Relaxed structures: ZnTe

In ZnTe, every Zn atom was replaced by Cd or Hg. Each began in the structure of ZnTe, and the atoms and the lattice relaxed within its symmetry.

ZnTe (P6422), relaxed in LDA (SIESTA):
{"group": "P6_422", "cell": {"a": 4.241, "c": 9.689}, "sites": [["Te", "3d", 0, 0.5, "5/6"], ["Zn", "3c", 0, 0.5, "1/3"]]}

CdTe (P6422), relaxed in LDA (SIESTA):
{"group": "P6_422", "cell": {"a": 4.478, "c": 10.305}, "sites": [["Cd", "3c", 0, 0.5, "1/3"], ["Te", "3d", 0, 0.5, "5/6"]]}

HgTe (P6422), unstable to distortion according to a learned potential, relaxed in r2SCAN (GPAW):
{"group": "P6_422", "cell": {"a": 4.6, "c": 10.393}, "sites": [["Hg", "3c", 0, 0.5, "1/3"], ["Te", "3d", 0, 0.5, "5/6"]]}

HgTe (P6422), unstable to distortion according to a learned potential, relaxed in LDA (SIESTA):
{"group": "P6_422", "cell": {"a": 4.521, "c": 10.287}, "sites": [["Hg", "3c", 0, 0.5, "1/3"], ["Te", "3d", 0, 0.5, "5/6"]]}
